Computed properties of CdBiP (I212121)

This crystal was built from CdAsP (I212121) by replacing As by Bi.

Method
Our DFT code relaxed the cell in r2SCAN, with our DFT code's soft PAW datasets, plane waves to 500 eV, Gaussian smearing of 0.1 eV. A copy was also relaxed with PBEsol (our DFT code).

Computing times, on virtual CPUs of a shared AMD EPYC server
Method | k-points | One run
r2SCAN (our DFT code) | 9×9×9 | 2.1 min on 1 CPU
r2SCAN (VASP) | 9×9×9 | not given
PBEsol (our DFT code) | 9×9×9 | 78 s on 1 CPU
SCAN (VASP) | 9×9×9 | not given
HSEsol (our DFT code) | 5×5×5 | 72 s on 2 CPUs
HSE06 (our DFT code) | 9×9×9 | 66 s on 16 CPUs
One run is the wall time to compute the 6-atom cell from scratch, at fixed geometry with those k-points, plus any analysis of its bands, orbitals and charges, which differs between methods.

The formation energy's elemental references include orthorhombic P. The density of states is a broadened average over interpolated bands, and can be 20% or more from the value at the Fermi level itself.

Structure
The crystal is orthorhombic (I212121). Its primitive cell in POSCAR format:
CdBiP
1.0
-2.4598 3.7288 4.5244
2.4598 -3.7288 4.5244
2.4598 3.7288 -4.5244
P Bi Cd
2 2 2
Direct
0.9219 0.1719 0.75
0.5781 0.3281 0.25
0.5155 0.75 0.2655
0.9845 0.25 0.2345
0.25 0.9071 0.6571
0.75 0.5929 0.8429

Properties
Property | r2SCAN | PBEsol
Formation energy (eV/atom) | 0.002 | 0.066
Volume per atom (Å³) | 27.67 | 26.41
Bulk modulus (GPa) | n/a | 37
Density of states at E_F (states/eV per atom) | 0.02 | 0.04
Shear modulus (GPa) | n/a | 18
Debye temperature from elasticity (K) | n/a | 173
Highest phonon at Γ (cm⁻¹) | n/a | 319

It has no band gap in r2SCAN, and the states at the Fermi level are mainly Bi p and Cd s. It has none in HSE06 either. The machine-learned potential SevenNet-l3i5 has no result, as it relaxes the crystal to another structure.

Stability
At 0 K, PBEsol finds no imaginary vibration at the zone centre.